Relaxed structures: LaInO3

Biaxial strain was applied to LaInO3 in the (0001) plane. Positive strain is tensile. Indices refer to the conventional cell of the ordered crystal (P63/mmc). The atoms and the rest of the lattice relaxed, so that the only stress is the imposed one.

LaInO3 (P63/mmc), relaxed in HSE06 (VASP):
{"group": "P6_3/mmc", "cell": {"a": 3.822, "c": 12.328}, "sites": [["In", "2c", "1/3", "2/3", 0.25], ["La", "2a", 0, 0, 0], ["O", "2b", 0, 0, 0.25], ["O", "4f", "1/3", "2/3", 0.0818]]}

LaInO3 (P63/mmc), -2.4% biaxial strain in the (0001) plane, relaxed in HSE06 (VASP):
{"group": "P6_3/mmc", "cell": {"a": 3.731, "c": 12.676}, "sites": [["In", "2c", "1/3", "2/3", 0.25], ["La", "2a", 0, 0, 0], ["O", "2b", 0, 0, 0.25], ["O", "4f", "1/3", "2/3", 0.0844]]}

LaInO3 (P63/mmc), -2.4% biaxial strain in the (0001) plane, relaxed in PBEsol (VASP):
{"group": "P6_3/mmc", "cell": {"a": 3.731, "c": 12.574}, "sites": [["In", "2c", "1/3", "2/3", 0.25], ["La", "2a", 0, 0, 0], ["O", "2b", 0, 0, 0.25], ["O", "4f", "1/3", "2/3", 0.0831]]}

LaInO3 (P63/mmc), -2.4% biaxial strain in the (0001) plane, relaxed in r2SCAN (VASP):
{"group": "P6_3/mmc", "cell": {"a": 3.744, "c": 12.67}, "sites": [["In", "2c", "1/3", "2/3", 0.25], ["La", "2a", 0, 0, 0], ["O", "2b", 0, 0, 0.25], ["O", "4f", "1/3", "2/3", 0.0842]]}

LaInO3 (P63/mmc), -1.2% biaxial strain in the (0001) plane, relaxed in HSE06 (VASP):
{"group": "P6_3/mmc", "cell": {"a": 3.777, "c": 12.508}, "sites": [["In", "2c", "1/3", "2/3", 0.25], ["La", "2a", 0, 0, 0], ["O", "2b", 0, 0, 0.25], ["O", "4f", "1/3", "2/3", 0.0832]]}

LaInO3 (P63/mmc), -1.2% biaxial strain in the (0001) plane, relaxed in PBEsol (VASP):
{"group": "P6_3/mmc", "cell": {"a": 3.777, "c": 12.399}, "sites": [["In", "2c", "1/3", "2/3", 0.25], ["La", "2a", 0, 0, 0], ["O", "2b", 0, 0, 0.25], ["O", "4f", "1/3", "2/3", 0.0817]]}

LaInO3 (P63/mmc), -1.2% biaxial strain in the (0001) plane, relaxed in r2SCAN (VASP):
{"group": "P6_3/mmc", "cell": {"a": 3.79, "c": 12.499}, "sites": [["In", "2c", "1/3", "2/3", 0.25], ["La", "2a", 0, 0, 0], ["O", "2b", 0, 0, 0.25], ["O", "4f", "1/3", "2/3", 0.0829]]}

LaInO3 (P63/mmc), +1.2% biaxial strain in the (0001) plane, relaxed in HSE06 (VASP):
{"group": "P6_3/mmc", "cell": {"a": 3.869, "c": 12.167}, "sites": [["In", "2c", "1/3", "2/3", 0.25], ["La", "2a", 0, 0, 0], ["O", "2b", 0, 0, 0.25], ["O", "4f", "1/3", "2/3", 0.0805]]}

LaInO3 (P63/mmc), +1.2% biaxial strain in the (0001) plane, relaxed in PBEsol (VASP):
{"group": "P6_3/mmc", "cell": {"a": 3.869, "c": 12.056}, "sites": [["In", "2c", "1/3", "2/3", 0.25], ["La", "2a", 0, 0, 0], ["O", "2b", 0, 0, 0.25], ["O", "4f", "1/3", "2/3", 0.0788]]}

LaInO3 (P63/mmc), +1.2% biaxial strain in the (0001) plane, relaxed in r2SCAN (VASP):
{"group": "P6_3/mmc", "cell": {"a": 3.882, "c": 12.163}, "sites": [["In", "2c", "1/3", "2/3", 0.25], ["La", "2a", 0, 0, 0], ["O", "2b", 0, 0, 0.25], ["O", "4f", "1/3", "2/3", 0.0802]]}

LaInO3 (P63/mmc), +2.4% biaxial strain in the (0001) plane, relaxed in HSE06 (VASP):
{"group": "P6_3/mmc", "cell": {"a": 3.915, "c": 11.998}, "sites": [["In", "2c", "1/3", "2/3", 0.25], ["La", "2a", 0, 0, 0], ["O", "2b", 0, 0, 0.25], ["O", "4f", "1/3", "2/3", 0.0792]]}

LaInO3 (P63/mmc), +2.4% biaxial strain in the (0001) plane, relaxed in PBEsol (VASP):
{"group": "P6_3/mmc", "cell": {"a": 3.914, "c": 11.887}, "sites": [["In", "2c", "1/3", "2/3", 0.25], ["La", "2a", 0, 0, 0], ["O", "2b", 0, 0, 0.25], ["O", "4f", "1/3", "2/3", 0.0773]]}

LaInO3 (P63/mmc), +2.4% biaxial strain in the (0001) plane, relaxed in r2SCAN (VASP):
{"group": "P6_3/mmc", "cell": {"a": 3.928, "c": 11.992}, "sites": [["In", "2c", "1/3", "2/3", 0.25], ["La", "2a", 0, 0, 0], ["O", "2b", 0, 0, 0.25], ["O", "4f", "1/3", "2/3", 0.0787]]}

LaInO3 (P63/mmc), +2.4% biaxial strain in the (0001) plane, other dimensions held, relaxed in HSE06 (VASP):
{"group": "P6_3/mmc", "cell": {"a": 3.915, "c": 12.332}, "sites": [["In", "2c", "1/3", "2/3", 0.25], ["La", "2a", 0, 0, 0], ["O", "2b", 0, 0, 0.25], ["O", "4f", "1/3", "2/3", 0.0811]]}

LaInO3 (P63/mmc), +2.4% biaxial strain in the (0001) plane, other dimensions held, relaxed in PBEsol (VASP):
{"group": "P6_3/mmc", "cell": {"a": 3.914, "c": 12.226}, "sites": [["In", "2c", "1/3", "2/3", 0.25], ["La", "2a", 0, 0, 0], ["O", "2b", 0, 0, 0.25], ["O", "4f", "1/3", "2/3", 0.0794]]}

LaInO3 (P63/mmc), +2.4% biaxial strain in the (0001) plane, other dimensions held, relaxed in r2SCAN (VASP):
{"group": "P6_3/mmc", "cell": {"a": 3.928, "c": 12.33}, "sites": [["In", "2c", "1/3", "2/3", 0.25], ["La", "2a", 0, 0, 0], ["O", "2b", 0, 0, 0.25], ["O", "4f", "1/3", "2/3", 0.0807]]}
